Crystal record: Cu2CdSiO2Te2 (C2)

This crystal was built from Cu2CdSiS2Te2 (C2) by replacing S by O.

How was it computed?
We optimised the atoms and lattice with plane-wave r2SCAN in VASP, keeping the symmetry. We then ran the hybrid HSE06 (VASP) on the result. For comparison we relaxed it with PBEsol (GPAW).

Computing times, on virtual CPUs of a shared AMD EPYC server
Method | k-points | One run
r2SCAN (VASP) | 5×5×5 | not given
PBEsol (GPAW) | 5×5×5 | 3.9 min on 4 CPUs
LAK (VASP) | 5×5×5 | not given
HSE06 (VASP) | 3×3×3 | not given
HSE12 (VASP) | 3×3×3 | not given
One run is the wall time to compute the 8-atom cell from scratch, at fixed geometry with those k-points, plus any analysis of its bands, orbitals and charges, which differs between methods.

An atom moved by 1.2 Å as the cell relaxed, so its bonds may not be those that it was built with. The cell's proportions changed by 38% as it relaxed. Spin-orbit coupling is left out of the properties listed below, though the crystal holds Te. Optical values are for the mean permittivity over polarisations, from direct transitions, broadened by 0.1 eV or more, and lack excitons, local fields and phonons. They have a k-mesh of their own (8×8×8), which can leave them a few per cent off. For HSE06 they come from the transitions of r2SCAN, all moved by the difference between the direct gaps, which can jump by a few tenths of an eV where that gap changes its k-point or its bands. The onset of absorption is not the band gap. In tests on known crystals, it was typically 23% too low in PBEsol and 8% too low in r2SCAN, but 9% too high with the hybrid HSE06. In tests on transparent crystals, the index at 589 nm was typically 11% too high in PBEsol and 6% too high in r2SCAN, and 3 or 4% off with the hybrid HSE06.

Where are the atoms?
data_Cu2CdSiO2Te2
_symmetry_space_group_name_H-M 'C2'
_symmetry_Int_Tables_number 5
_cell_length_a 12.486
_cell_length_b 5.972
_cell_length_c 4.461
_cell_angle_alpha 90
_cell_angle_beta 110.77
_cell_angle_gamma 90
loop_
_atom_site_label
_atom_site_fract_x
_atom_site_fract_y
_atom_site_fract_z
Si1 0 0.1303 0.5
O1 0.0774 0.2769 0.3522
Cu1 0.2464 0.3149 0.5383
Cd1 0 0.5486 0
Te1 0.3511 0.3471 0.1482

What is known of its stability?
At 0 K, the machine-learned potential SevenNet-0 finds it unstable, with imaginary vibration at the zone centre (down to 37i cm⁻¹).

What does the calculation predict?
Property | r2SCAN | HSE06 | PBEsol
Band gap (eV) | 0.69 | 1.47 | 0.47
Formation energy (eV/atom) | −0.835 | n/a | −0.698
Volume per atom (Å³) | 19.44 | n/a | 18.85
Onset of strong absorption (10 per μm), in eV | 2.14 | 2.75 | 1.81
Reflectance at 589 nm (%) | 31.7 | 25.9 | 38.0

In r2SCAN the gap is indirect; the valence edge is mainly Cu d and Te p.